Monoclinic Ta2W2Mo from first principles

The starting structure is that of W (Im-3m), with 2/5 of the W replaced by Ta and 1/5 of the W replaced by Mo in one ordered arrangement.

VASP relaxed the cell in r2SCAN, with PBE PAW potentials (Mo_sv, Ta_pv, W_sv), a 450 eV cutoff, Gaussian smearing of 0.1 eV. A copy was also relaxed with the machine-learned potential PET-OMat-S.

Computing times, on virtual CPUs of a shared Intel Xeon server
Method | k-points | One run
r2SCAN (VASP) | 8×8×12 | not given
r2SCAN (GPAW) | 8×8×12 | 5.9 min on 8 CPUs
r2SCAN+rVV10 (VASP) | 8×8×12 | not given
PET-OMat-S | n/a | under 1 s on 1 CPU
One run is the wall time to compute the 5-atom cell from scratch, at fixed geometry with those k-points, plus any analysis of its bands, orbitals and charges, which differs between methods.

The density of states is a broadened average over interpolated bands, and can be 20% or more from the value at the Fermi level itself.

The crystal is monoclinic (Cm). Its primitive cell in POSCAR format:
Ta2W2Mo
1.0
6.601 -2.2635 -0.0159
6.601 2.2635 -0.0159
-0.3949 0 2.7789
Mo Ta W
1 2 2
Direct
0.601 0.601 0.4076
0.0012 0.0012 0.9999
0.799 0.799 0.2076
0.3997 0.3997 0.5987
0.1992 0.1992 0.7863

Formation energy (eV/atom): r2SCAN gives −0.090, PET-OMat-S gives −0.087
Volume per atom (Å³): r2SCAN gives 16.60, PET-OMat-S gives 16.80
Bulk modulus (GPa): PET-OMat-S gives 242
Density of states at E_F (states/eV per atom): r2SCAN gives 0.52

It has no band gap in r2SCAN, and the states at the Fermi level are mainly Ta d and W d.

At 0 K, PET-OMat-S finds no imaginary vibration in a supercell of 80 atoms.